Relaxed structures: ZrIrGe

In ZrIrGe, a fraction x of the Ge atoms was replaced by Si. Every composition used one cell of 12 atoms with 4 of these sites, and the atoms and the lattice relaxed.

ZrIrGe (Pnma), relaxed in r2SCAN (our DFT code):
{"group": "Pnma", "cell": {"a": 6.607, "b": 4.041, "c": 7.539}, "sites": [["Ge", "4c", 0.2299, 0.75, 0.6169], ["Ir", "4c", 0.15, 0.25, 0.4345], ["Zr", "4c", 0.0197, 0.25, 0.8123]]}

ZrIrGe (Pnma), relaxed in PBEsol (our DFT code):
{"group": "Pnma", "cell": {"a": 6.549, "b": 4.019, "c": 7.51}, "sites": [["Ge", "4c", 0.2313, 0.75, 0.6187], ["Ir", "4c", 0.1501, 0.25, 0.4365], ["Zr", "4c", 0.0209, 0.25, 0.8132]]}

ZrIrGe (Pnma), relaxed in rev-vdW-DF2 (VASP):
{"group": "Pnma", "cell": {"a": 6.595, "b": 4.057, "c": 7.577}, "sites": [["Ge", "4c", 0.2323, 0.75, 0.6176], ["Ir", "4c", 0.1509, 0.25, 0.4354], ["Zr", "4c", 0.021, 0.25, 0.8122]]}

ZrIrGe (Pnma), relaxed in r2SCAN+rVV10 (our DFT code):
{"group": "Pnma", "cell": {"a": 6.586, "b": 4.029, "c": 7.522}, "sites": [["Ge", "4c", 0.2301, 0.75, 0.6173], ["Ir", "4c", 0.1501, 0.25, 0.4347], ["Zr", "4c", 0.0199, 0.25, 0.8125]]}

ZrIrGe (Pnma), relaxed in mBEEF (VASP):
{"group": "Pnma", "cell": {"a": 6.546, "b": 4.022, "c": 7.468}, "sites": [["Ge", "4c", 0.2261, 0.75, 0.6157], ["Ir", "4c", 0.1516, 0.25, 0.4343], ["Zr", "4c", 0.0177, 0.25, 0.8127]]}

ZrIrGe (Pnma), relaxed in HSE06 (our DFT code):
{"group": "Pnma", "cell": {"a": 6.599, "b": 4.028, "c": 7.504}, "sites": [["Ge", "4c", 0.2306, 0.75, 0.6165], ["Ir", "4c", 0.1479, 0.25, 0.4345], ["Zr", "4c", 0.0192, 0.25, 0.8111]]}

Zr4Ir4SiGe3 (Pm), relaxed in PBEsol (our DFT code):
{"group": "Pm", "cell": {"a": 6.544, "b": 3.997, "c": 7.48, "beta": 90.14}, "sites": [["Ge", "1a", 0.2697, 0, 0.1202], ["Ge", "1b", 0.2294, 0.5, 0.6177], ["Ge", "1b", 0.7308, 0.5, 0.8799], ["Ir", "1a", 0.144, 0, 0.4361], ["Ir", "1a", 0.6531, 0, 0.0737], ["Ir", "1b", 0.3508, 0.5, 0.9359], ["Ir", "1b", 0.844, 0.5, 0.5548], ["Si", "1a", 0.7764, 0, 0.3821], ["Zr", "1a", 0.0204, 0, 0.8137], ["Zr", "1a", 0.5206, 0, 0.6858], ["Zr", "1b", 0.4827, 0.5, 0.3155], ["Zr", "1b", 0.9781, 0.5, 0.1848]]}

Zr4Ir4SiGe3 (Pm), relaxed in r2SCAN+rVV10 (our DFT code):
{"group": "Pm", "cell": {"a": 6.579, "b": 4.008, "c": 7.495, "beta": 90.11}, "sites": [["Ge", "1a", 0.2702, 0, 0.1186], ["Ge", "1b", 0.2279, 0.5, 0.6163], ["Ge", "1b", 0.7302, 0.5, 0.8814], ["Ir", "1a", 0.1445, 0, 0.435], ["Ir", "1a", 0.6527, 0, 0.0768], ["Ir", "1b", 0.3511, 0.5, 0.9337], ["Ir", "1b", 0.8432, 0.5, 0.5551], ["Si", "1a", 0.7787, 0, 0.3831], ["Zr", "1a", 0.0191, 0, 0.8135], ["Zr", "1a", 0.5198, 0, 0.6873], ["Zr", "1b", 0.4837, 0.5, 0.3144], ["Zr", "1b", 0.9791, 0.5, 0.1846]]}

Zr2Ir2SiGe (Pmn21), relaxed in PBEsol (our DFT code):
{"group": "Pmn2_1", "cell": {"a": 3.978, "b": 6.543, "c": 7.438}, "sites": [["Ge", "2a", 0, 0.5212, 0.3809], ["Ir", "2a", 0, 0.3925, 0.0644], ["Ir", "2a", 0, 0.9074, 0.4358], ["Si", "2a", 0, 0.0256, 0.1187], ["Zr", "2a", 0, 0.2669, 0.6844], ["Zr", "2a", 0, 0.7718, 0.8158]]}

Zr2Ir2SiGe (Pmn21), relaxed in rev-vdW-DF2 (VASP):
{"group": "Pmn2_1", "cell": {"a": 4.01, "b": 6.585, "c": 7.494}, "sites": [["Ge", "2a", 0, 0.5205, 0.3817], ["Ir", "2a", 0, 0.3925, 0.0652], ["Ir", "2a", 0, 0.9093, 0.4351], ["Si", "2a", 0, 0.025, 0.118], ["Zr", "2a", 0, 0.2664, 0.6848], ["Zr", "2a", 0, 0.7723, 0.8152]]}

Zr2Ir2SiGe (Pmn21), relaxed in r2SCAN+rVV10 (our DFT code):
{"group": "Pmn2_1", "cell": {"a": 3.99, "b": 6.577, "c": 7.449}, "sites": [["Ge", "2a", 0, 0.5221, 0.3822], ["Ir", "2a", 0, 0.3925, 0.0659], ["Ir", "2a", 0, 0.9073, 0.4344], ["Si", "2a", 0, 0.0268, 0.1172], ["Zr", "2a", 0, 0.2657, 0.6851], ["Zr", "2a", 0, 0.7711, 0.8152]]}

Zr2Ir2SiGe (Pmn21), relaxed in mBEEF (VASP):
{"group": "Pmn2_1", "cell": {"a": 3.981, "b": 6.543, "c": 7.382}, "sites": [["Ge", "2a", 0, 0.5241, 0.3812], ["Ir", "2a", 0, 0.3924, 0.0648], ["Ir", "2a", 0, 0.9059, 0.4355], ["Si", "2a", 0, 0.027, 0.1174], ["Zr", "2a", 0, 0.2644, 0.6854], ["Zr", "2a", 0, 0.7698, 0.8157]]}

Zr2Ir2SiGe (Pmn21), relaxed in HSE06 (our DFT code):
{"group": "Pmn2_1", "cell": {"a": 3.988, "b": 6.579, "c": 7.433}, "sites": [["Ge", "2a", 0, 0.5217, 0.3827], ["Ir", "2a", 0, 0.391, 0.0659], ["Ir", "2a", 0, 0.9059, 0.4345], ["Si", "2a", 0, 0.0267, 0.1168], ["Zr", "2a", 0, 0.2653, 0.686], ["Zr", "2a", 0, 0.7708, 0.814]]}

Zr4Ir4Si3Ge (Pm), relaxed in PBEsol (our DFT code):
{"group": "Pm", "cell": {"a": 6.53, "b": 3.958, "c": 7.408, "beta": 90.21}, "sites": [["Ge", "1a", 0.272, 0, 0.1203], ["Ir", "1a", 0.1485, 0, 0.4435], ["Ir", "1a", 0.6569, 0, 0.0645], ["Ir", "1b", 0.3537, 0.5, 0.9264], ["Ir", "1b", 0.8481, 0.5, 0.5647], ["Si", "1a", 0.7775, 0, 0.3826], ["Si", "1b", 0.2217, 0.5, 0.6181], ["Si", "1b", 0.7234, 0.5, 0.88], ["Zr", "1a", 0.0179, 0, 0.8172], ["Zr", "1a", 0.5183, 0, 0.6817], ["Zr", "1b", 0.4833, 0.5, 0.317], ["Zr", "1b", 0.9788, 0.5, 0.1841]]}

Zr4Ir4Si3Ge (Pm), relaxed in r2SCAN+rVV10 (our DFT code):
{"group": "Pm", "cell": {"a": 6.562, "b": 3.97, "c": 7.422, "beta": 90.2}, "sites": [["Ge", "1a", 0.2726, 0, 0.1188], ["Ir", "1a", 0.1489, 0, 0.4427], ["Ir", "1a", 0.6566, 0, 0.0662], ["Ir", "1b", 0.3538, 0.5, 0.9242], ["Ir", "1b", 0.8481, 0.5, 0.5657], ["Si", "1a", 0.7787, 0, 0.384], ["Si", "1b", 0.2202, 0.5, 0.617], ["Si", "1b", 0.7226, 0.5, 0.8815], ["Zr", "1a", 0.0169, 0, 0.8169], ["Zr", "1a", 0.5178, 0, 0.6826], ["Zr", "1b", 0.4843, 0.5, 0.3159], ["Zr", "1b", 0.9796, 0.5, 0.1846]]}

ZrIrSi (Pnma), relaxed in r2SCAN+rVV10 (our DFT code):
{"group": "Pnma", "cell": {"a": 6.551, "b": 3.953, "c": 7.379}, "sites": [["Ir", "4c", 0.1509, 0.25, 0.4338], ["Si", "4c", 0.2209, 0.75, 0.6175], ["Zr", "4c", 0.0171, 0.25, 0.8176]]}

ZrIrSi (Pnma), relaxed in mBEEF (VASP):
{"group": "Pnma", "cell": {"a": 6.524, "b": 3.94, "c": 7.33}, "sites": [["Ir", "4c", 0.1492, 0.25, 0.4339], ["Si", "4c", 0.2212, 0.75, 0.6165], ["Zr", "4c", 0.0162, 0.25, 0.8169]]}
